Relaxed structures: NiCu2Sn4

Films of NiCu2Sn4 were cut with (0001) or (10-11) faces. Each has the bulk's composition, and bare surfaces. Indices refer to the conventional cell of the ordered crystal (R-3m). The in-plane lattice was held at the bulk's, and all atoms relaxed.

NiCu2Sn4 (R-3m), relaxed in r2SCAN+rVV10:
{"group": "R-3m", "cell": {"a": 4.188, "c": 26.473}, "sites": [["Cu", "6c", 0, 0, 0.0934], ["Ni", "3a", 0, 0, 0], ["Sn", "6c", 0, 0, 0.2008], ["Sn", "6c", 0, 0, 0.3744]]}

The (0001) surface of NiCu2Sn4 (R-3m), 8.8 Å film, relaxed in r2SCAN:
7
Lattice="4.2073 0 0 -2.1037 3.6437 0 0 0 19.9948" pbc="T T F"
Sn 0 0 6.516
Cu 2.104 1.215 7.527
Sn 0 2.429 8.829
Ni 2.104 1.215 9.997
Sn 0 0 11.166
Cu 2.104 1.215 12.468
Sn 0 2.429 13.479

The (0001) surface of NiCu2Sn4 (R-3m), 8.8 Å film, relaxed in PBEsol:
7
Lattice="4.1851 0 0 -2.0926 3.6244 0 0 0 19.9948" pbc="T T F"
Sn 0 0 6.532
Cu 2.093 1.208 7.537
Sn 0 2.416 8.846
Ni 2.093 1.208 9.997
Sn 0 0 11.149
Cu 2.093 1.208 12.458
Sn 0 2.416 13.463

The (0001) surface of NiCu2Sn4 (R-3m), 8.8 Å film, relaxed in r2SCAN+rVV10:
7
Lattice="4.1879 0 0 -2.0939 3.6268 0 0 0 19.9948" pbc="T T F"
Sn 0 0 6.519
Cu 2.094 1.209 7.535
Sn 0 2.418 8.835
Ni 2.094 1.209 9.997
Sn 0 0 11.16
Cu 2.094 1.209 12.46
Sn 0 2.418 13.476

The (10-11) surface of NiCu2Sn4 (R-3m), 10.8 Å film, relaxed in r2SCAN:
21
Lattice="4.2073 0 0 -2.1037 8.9532 0 0 0 22.8685" pbc="T T F"
Sn 0 2.907 6.848
Sn 2.104 7.298 6.78
Cu 0 5.823 7.64
Ni 0 8.267 7.989
Cu 2.104 1.815 8.186
Sn 2.104 4.522 8.393
Sn 0 0.393 9.107
Sn 0 6.96 10.159
Sn 2.104 2.685 10.718
Cu 2.104 5.464 11.07
Ni 2.104 7.966 11.434
Cu 0 1.515 11.799
Sn 0 4.293 12.15
Sn 2.104 0.019 12.709
Sn 2.104 6.586 13.762
Sn 0 2.457 14.476
Cu 0 5.164 14.682
Ni 0 7.665 14.88
Cu 2.104 1.156 15.228
Sn 2.104 4.071 16.02
Sn 2.104 8.634 16.089

The (10-11) surface of NiCu2Sn4 (R-3m), 10.8 Å film, relaxed in PBEsol:
21
Lattice="4.1851 0 0 -2.0926 8.9015 0 0 0 22.8685" pbc="T T F"
Sn 2.093 7.329 6.807
Sn 0 2.975 6.897
Cu 0 5.836 7.617
Ni 0 8.281 8.004
Cu 2.093 1.857 8.17
Sn 2.093 4.577 8.464
Sn 0 0.448 9.154
Sn 0 6.929 10.144
Sn 2.093 2.647 10.709
Cu 2.093 5.439 11.07
Ni 2.093 7.92 11.434
Cu 0 1.499 11.799
Sn 0 4.292 12.159
Sn 2.093 0.009 12.724
Sn 2.093 6.491 13.714
Sn 0 2.362 14.404
Cu 0 5.081 14.698
Ni 0 7.559 14.865
Cu 2.093 1.103 15.251
Sn 2.093 3.963 15.972
Sn 2.093 8.511 16.061

The (10-11) surface of NiCu2Sn4 (R-3m), 10.8 Å film, relaxed in r2SCAN+rVV10:
21
Lattice="4.1879 0 0 -2.0939 8.9085 0 0 0 22.8685" pbc="T T F"
Sn 2.094 7.288 6.791
Sn 0 2.921 6.864
Cu 0 5.809 7.642
Ni 0 8.248 8.001
Cu 2.094 1.826 8.192
Sn 2.094 4.524 8.423
Sn 0 0.412 9.129
Sn 0 6.928 10.157
Sn 2.094 2.665 10.719
Cu 2.094 5.437 11.069
Ni 2.094 7.926 11.434
Cu 0 1.507 11.8
Sn 0 4.279 12.149
Sn 2.094 0.016 12.712
Sn 2.094 6.532 13.74
Sn 0 2.42 14.445
Cu 0 5.118 14.676
Ni 0 7.605 14.868
Cu 2.094 1.135 15.227
Sn 2.094 4.023 16.005
Sn 2.094 8.564 16.077
